Relaxed structures: Cd5S2SeTe2

Films of Cd5S2SeTe2 with (010) faces were cut to different thicknesses. Each has the bulk's composition, and bare surfaces. Indices refer to the conventional cell of the ordered crystal (Cm). The in-plane lattice was held at the bulk's, and all atoms relaxed.

The (010) surface of Cd5S2SeTe2 (Cm), 4.3 Å film, relaxed in HSE06:
20
Lattice="13.1076 -0.008 0 -2.8788 10.3614 0 0 0 15.1743" pbc="T T F"
Te 5.707 2.731 5.919
Te 1.157 8.774 5.927
Se 11.449 0.619 6.463
S -0.304 4.678 6.604
S 7.188 6.875 6.629
Cd 3.787 0.991 6.93
Cd 5.42 5.198 7.155
Cd -0.539 7.051 7.308
Cd 6.841 9.241 7.314
Cd 11.158 3.017 7.452
Cd 3.164 8.201 7.722
Cd 7.454 1.866 7.867
Cd 1.726 4.065 7.86
Cd 0.305 0.021 8.02
Cd 8.901 6.168 8.244
S 2.073 1.698 8.545
S 4.811 9.855 8.57
Se 3.456 5.804 8.711
Te 9.15 3.59 9.248
Te 10.821 7.908 9.255

The (010) surface of Cd5S2SeTe2 (Cm), 4.3 Å film, relaxed in PBEsol:
20
Lattice="12.9539 -0.0015 0 -2.8399 10.2489 0 0 0 15.1743" pbc="T T F"
Te 5.624 2.7 5.942
Te 1.157 8.691 5.953
Se 11.317 0.616 6.422
S -0.28 4.623 6.56
S 7.09 6.81 6.572
Cd 3.733 0.983 6.995
Cd 5.354 5.149 7.178
Cd -0.521 6.964 7.316
Cd 6.765 9.15 7.314
Cd 11.042 2.989 7.438
Cd 3.145 8.114 7.736
Cd 7.376 1.839 7.858
Cd 1.708 4.026 7.861
Cd 0.297 0.025 7.996
Cd 8.79 6.107 8.179
S 2.033 1.687 8.602
S 4.777 9.747 8.614
Se 3.42 5.741 8.752
Te 9.054 3.566 9.221
Te 10.681 7.824 9.232

The (010) surface of Cd5S2SeTe2 (Cm), 4.3 Å film, relaxed in r2SCAN:
20
Lattice="13.0639 0.0089 0 -2.8559 10.3508 0 0 0 15.1743" pbc="T T F"
Te 5.684 2.739 5.915
Te 1.162 8.773 5.923
Se 11.406 0.635 6.445
S -0.298 4.674 6.584
S 7.165 6.882 6.608
Cd 3.781 0.993 6.956
Cd 5.411 5.199 7.171
Cd -0.521 7.043 7.318
Cd 6.833 9.245 7.321
Cd 11.13 3.027 7.457
Cd 3.17 8.198 7.718
Cd 7.439 1.872 7.857
Cd 1.729 4.065 7.853
Cd 0.307 0.019 8.003
Cd 8.885 6.173 8.219
S 2.061 1.703 8.567
S 4.806 9.854 8.59
Se 3.446 5.806 8.73
Te 9.122 3.602 9.252
Te 10.788 7.918 9.26

The (010) surface of Cd5S2SeTe2 (Cm), 6.5 Å film, relaxed in HSE06:
30
Lattice="13.1076 -0.008 0 -2.8788 10.3614 0 0 0 17.3487" pbc="T T F"
Te 5.765 2.628 6.176
Te 1.557 8.795 6.156
Se 11.631 0.489 6.369
S 0.1 4.521 6.477
S 7.115 6.913 6.509
Cd -0.35 6.923 6.827
Cd 3.664 0.983 6.905
Cd 11.293 3.002 6.869
Cd 5.324 5.252 6.893
Cd 6.747 9.322 6.968
Cd 12.936 0.141 8.674
S 1.987 1.606 8.674
Cd 6.998 2.006 8.674
Te 9.285 3.703 8.674
Cd 1.338 4.123 8.674
Se 3.466 5.787 8.674
Cd 8.355 6.404 8.674
Te 10.836 7.77 8.674
Cd 2.836 8.416 8.674
S 4.97 9.912 8.674
Cd 3.664 0.983 10.444
Cd 6.747 9.322 10.38
Cd 11.293 3.002 10.48
Cd 5.324 5.252 10.455
Cd -0.35 6.923 10.522
S 7.115 6.913 10.84
S 0.1 4.521 10.872
Se 11.631 0.489 10.98
Te 5.765 2.628 11.173
Te 1.557 8.795 11.193

The (010) surface of Cd5S2SeTe2 (Cm), 6.5 Å film, relaxed in PBEsol:
30
Lattice="12.9539 -0.0015 0 -2.8399 10.2489 0 0 0 17.3487" pbc="T T F"
Te 5.707 2.6 6.184
Te 1.55 8.701 6.164
Se 11.505 0.484 6.369
S 0.12 4.463 6.469
S 7.049 6.84 6.499
Cd 11.176 2.973 6.928
Cd 5.279 5.194 6.946
Cd -0.327 6.84 6.883
Cd 3.634 0.971 6.956
Cd 6.684 9.223 7.02
Cd 12.762 0.159 8.674
S 1.943 1.602 8.674
Cd 6.884 1.988 8.674
Te 9.151 3.672 8.674
Cd 1.301 4.09 8.674
Se 3.407 5.738 8.674
Cd 8.231 6.348 8.674
Te 10.694 7.698 8.674
Cd 2.775 8.341 8.674
S 4.892 9.81 8.674
Cd 6.684 9.223 10.329
Cd 3.634 0.971 10.393
Cd 11.176 2.973 10.42
Cd 5.279 5.194 10.402
Cd -0.327 6.84 10.466
S 7.049 6.84 10.85
S 0.12 4.463 10.88
Se 11.505 0.484 10.98
Te 5.707 2.6 11.164
Te 1.55 8.701 11.185

The (010) surface of Cd5S2SeTe2 (Cm), 6.5 Å film, relaxed in r2SCAN:
30
Lattice="13.0639 0.0089 0 -2.8559 10.3508 0 0 0 17.3487" pbc="T T F"
Te 1.571 8.787 6.143
Te 5.745 2.637 6.165
Se 11.595 0.502 6.361
S 0.122 4.507 6.464
S 7.099 6.923 6.498
Cd -0.319 6.907 6.849
Cd 3.66 0.979 6.919
Cd 11.272 3.012 6.895
Cd 5.318 5.255 6.912
Cd 6.74 9.33 6.988
Cd 12.88 0.161 8.674
S 1.972 1.607 8.674
Cd 6.948 2.022 8.674
Te 9.243 3.716 8.674
Cd 1.335 4.12 8.674
Se 3.447 5.795 8.674
Cd 8.319 6.42 8.674
Te 10.807 7.779 8.674
Cd 2.819 8.424 8.674
S 4.947 9.921 8.674
Cd 3.66 0.979 10.43
Cd 5.318 5.255 10.436
Cd 6.74 9.33 10.36
Cd 11.272 3.012 10.454
Cd -0.319 6.907 10.499
S 0.122 4.507 10.884
S 7.099 6.923 10.85
Se 11.595 0.502 10.987
Te 5.745 2.637 11.184
Te 1.571 8.787 11.206

The (010) surface of Cd5S2SeTe2 (Cm), 8.7 Å film, relaxed in HSE06:
40
Lattice="13.1076 -0.008 0 -2.8788 10.3614 0 0 0 19.523" pbc="T T F"
Te 5.736 2.615 6.088
Te 1.501 8.835 6.085
Se 11.642 0.499 6.282
S 0.122 4.563 6.477
S 7.087 6.873 6.495
Cd 11.367 2.993 6.933
Cd -0.332 6.951 6.931
Cd 5.354 5.177 7.037
Cd 3.711 0.99 7.068
Cd 6.864 9.281 7.072
Cd 7.171 1.899 8.396
Cd 2.961 8.355 8.434
Cd 13.041 0.159 8.489
Cd 8.434 6.317 8.523
Cd 1.366 4.16 8.624
Te 9.369 3.656 8.723
Te 10.836 7.78 8.735
S 5.063 9.829 8.731
S 2.011 1.656 8.774
Se 3.529 5.757 8.811
Se 11.523 0.573 10.712
S 7.126 6.833 10.749
Te 5.721 2.603 10.788
S -0.051 4.652 10.792
Te 1.376 8.84 10.8
Cd 6.481 9.336 10.899
Cd 3.32 1.141 11.001
Cd 5.048 5.344 11.035
Cd 10.954 3.171 11.089
Cd -0.822 7.084 11.127
Cd 0.24 0.001 12.486
Cd 1.75 4.104 12.451
Cd 8.826 6.166 12.455
Cd 7.661 1.767 12.592
Cd 3.374 8.178 12.59
S 1.973 1.696 13.028
S 5.236 9.739 13.046
Se 3.649 5.684 13.241
Te 9.494 3.65 13.438
Te 10.851 7.792 13.435

The (010) surface of Cd5S2SeTe2 (Cm), 8.7 Å film, relaxed in PBEsol:
40
Lattice="12.9539 -0.0015 0 -2.8399 10.2489 0 0 0 19.523" pbc="T T F"
Te 5.668 2.592 6.108
Te 1.483 8.747 6.104
Se 11.516 0.494 6.291
S 0.143 4.504 6.481
S 7.01 6.803 6.483
Cd 11.258 2.958 7.006
Cd -0.306 6.866 6.999
Cd 3.685 0.978 7.143
Cd 5.31 5.122 7.102
Cd 6.808 9.18 7.135
Cd 7.072 1.877 8.401
Cd 2.913 8.275 8.439
Cd 12.885 0.171 8.493
Cd 8.324 6.256 8.514
Cd 1.341 4.122 8.636
Te 9.247 3.621 8.744
S 4.997 9.724 8.75
S 1.98 1.648 8.809
Se 3.479 5.705 8.837
Te 10.702 7.704 8.758
Se 11.376 0.58 10.686
S 7.037 6.771 10.714
Te 5.645 2.58 10.765
S -0.06 4.6 10.773
Te 1.35 8.746 10.779
Cd 6.398 9.246 10.887
Cd 3.267 1.132 11.009
Cd 4.988 5.297 11.03
Cd 10.81 3.15 11.084
Cd -0.825 7.002 11.122
Cd 1.751 4.056 12.388
Cd 8.742 6.102 12.38
Cd -2.587 10.247 12.421
Cd 7.591 1.741 12.524
Cd 3.361 8.084 12.517
S 1.953 1.679 13.04
S 5.2 9.628 13.042
Se 3.619 5.619 13.232
Te 9.38 3.622 13.419
Te 10.725 7.716 13.415

The (010) surface of Cd5S2SeTe2 (Cm), 8.7 Å film, relaxed in r2SCAN:
40
Lattice="13.0639 0.0089 0 -2.8559 10.3508 0 0 0 19.523" pbc="T T F"
Te 5.713 2.626 6.079
Te 1.51 8.828 6.075
Se 11.607 0.513 6.267
S 0.147 4.551 6.463
S 7.059 6.884 6.477
Cd 11.356 3 6.96
Cd -0.299 6.935 6.959
Cd 3.713 0.985 7.095
Cd 5.348 5.178 7.065
Cd 6.867 9.288 7.095
Cd 7.134 1.907 8.39
Cd 2.953 8.358 8.432
Cd 12.995 0.18 8.478
Cd 8.4 6.326 8.508
Cd 1.365 4.161 8.627
Te 9.334 3.666 8.722
Te 10.802 7.789 8.735
S 5.051 9.831 8.741
S 2.001 1.66 8.787
Se 3.516 5.763 8.829
Se 11.476 0.592 10.694
S 7.105 6.84 10.736
Te 5.698 2.609 10.788
S -0.053 4.651 10.782
Te 1.374 8.837 10.801
Cd 6.469 9.341 10.896
Cd 3.296 1.146 11.015
Cd 5.035 5.351 11.045
Cd 10.913 3.187 11.091
Cd -0.826 7.078 11.133
Cd 1.763 4.109 12.428
Cd 8.817 6.165 12.428
Cd -2.612 10.349 12.458
Cd 7.661 1.764 12.564
Cd 3.396 8.171 12.563
S 1.955 1.705 13.046
S 5.251 9.731 13.06
Se 3.647 5.684 13.256
Te 9.47 3.657 13.448
Te 10.817 7.806 13.444
